Tetragonal SrLiCuO2 from first principles

SrLiCuO2 was modelled from SrCu2O2 (I41/amd) by making a 2 + 2 superlattice of Cu and Li (001) planes.

How was it computed?
VASP relaxed the cell in HSE06, with PBE PAW potentials (Li_sv, O, Cu, Sr_sv), a 520 eV cutoff, Gaussian smearing of 0.02 eV, 25% exact exchange screened at 0.2 1/Å, and energies, forces and stresses corrected to twice the k-points along each axis by r2SCAN's change. A copy was also relaxed with r2SCAN (VASP) and the machine-learned potential MACE-MPA-0.

Computing times, on virtual CPUs of a shared AMD EPYC server
Method | k-points | One run
HSE06 (VASP) | 3×3×2 | not given
r2SCAN (VASP) | 4×4×2 | not given
rSCAN (VASP) | 4×4×2 | not given
PBE0 (Quantum ESPRESSO) | 2×2×1 | 4 min on 16 CPUs
MACE-MPA-0 | n/a | under 1 s on 1 CPU
One run is the wall time to compute the 20-atom cell from scratch, at fixed geometry with those k-points, plus any analysis of its bands, orbitals and charges, which differs between methods. Semilocal runs correct the energies, forces and stresses of HSE06 (VASP) for a coarse k-mesh, and a single run's time leaves them out.

The HSE06 k-mesh is coarse, which can put its gap about 0.05 eV off.

Where are the atoms?
data_SrLiCuO2
_symmetry_space_group_name_H-M 'P-4m2'
_symmetry_Int_Tables_number 115
_cell_length_a 5.382
_cell_length_b 5.382
_cell_length_c 9.868
_cell_angle_alpha 90
_cell_angle_beta 90
_cell_angle_gamma 90
loop_
_atom_site_label
_atom_site_fract_x
_atom_site_fract_y
_atom_site_fract_z
O1 0 0.5 0.4975
O2 0.5 0 0.002
O3 0 0 0.2532
O4 0.5 0.5 0.2532
Li1 0.2431 0.5 0.3689
Cu1 0 0.2472 0.123
Sr1 0 0 0.5
Sr2 0.5 0.5 0
Sr3 0.5 0 0.2533

Sr has 6 O at 2.44 to 2.69 Å.

What does the calculation predict?
Property | HSE06 | r2SCAN | MACE-MPA-0
Band gap (eV) | 3.30 | 2.26 | n/a
Formation energy (eV/atom) | −1.777 | −1.886 | −1.790
Volume per atom (Å³) | 14.29 | 14.20 | 14.68
Harmonic-mean electron mass (m_e) | 0.446 | 0.587 | n/a

What is known of its stability?
At 0 K, MACE-MPA-0 finds it unstable, with imaginary vibration at the zone centre (down to 113i cm⁻¹).